La4Co2Cu (R-3m)

La4Co2Cu was built from Sc4Co2Cu (R-3m) by replacing Sc by La.

Method
VASP relaxed the cell in r2SCAN, with PBE PAW potentials (Co, Cu, La), a 500 eV cutoff, Gaussian smearing of 0.1 eV. A copy was also relaxed with PBEsol (VASP) and the machine-learned potential MACE-MPA-0.

Computing times, on virtual CPUs of a shared Intel Xeon server
Method | k-points | One run
r2SCAN (VASP) | 10×10×10 | 7.7 min on 16 CPUs
PBEsol (VASP) | 10×10×10 | 4.3 min on 8 CPUs
MACE-MPA-0 | n/a | under 1 s on 1 CPU
One run is the wall time to compute the 7-atom cell from scratch, at fixed geometry with those k-points, plus any analysis of its bands, orbitals and charges, which differs between methods.

A machine-learned potential finds that this structure, once disturbed, distorts and gains at least 57 meV per atom. The properties listed below are for a state with no moment on Co. The density of states is a broadened average over interpolated bands, and can be 20% or more from the value at the Fermi level itself.

Structure
The crystal is trigonal (R-3m). Its primitive cell in extended XYZ format, in Å:
7
Lattice="5.2602 0 0 -2.6301 -4.5555 0 0 3.037 -7.247" pbc="T T T"
La 2.63 -1.518 -4.316
La 0 0 -2.932
La 2.63 1.518 -6.379
La 0 -3.037 -0.868
Co 2.63 -1.518 -1.917
Co 0 0 -5.33
Cu 0 0 0

Properties
Property | r2SCAN | PBEsol | MACE-MPA-0
Formation energy (eV/atom) | 0.026 | −0.013 | −0.058
Volume per atom (Å³) | 24.81 | 23.52 | 24.94
Bulk modulus (GPa) | n/a | n/a | 51
Density of states at E_F (states/eV per atom) | 0.68 | 0.81 | n/a

It has no band gap in r2SCAN, and the states at the Fermi level are mainly Co d and La d.

Stability
At 0 K, MACE-MPA-0 finds it unstable, with imaginary vibration in a supercell of 56 atoms (down to 35i cm⁻¹). In r2SCAN it is unstable against its elements.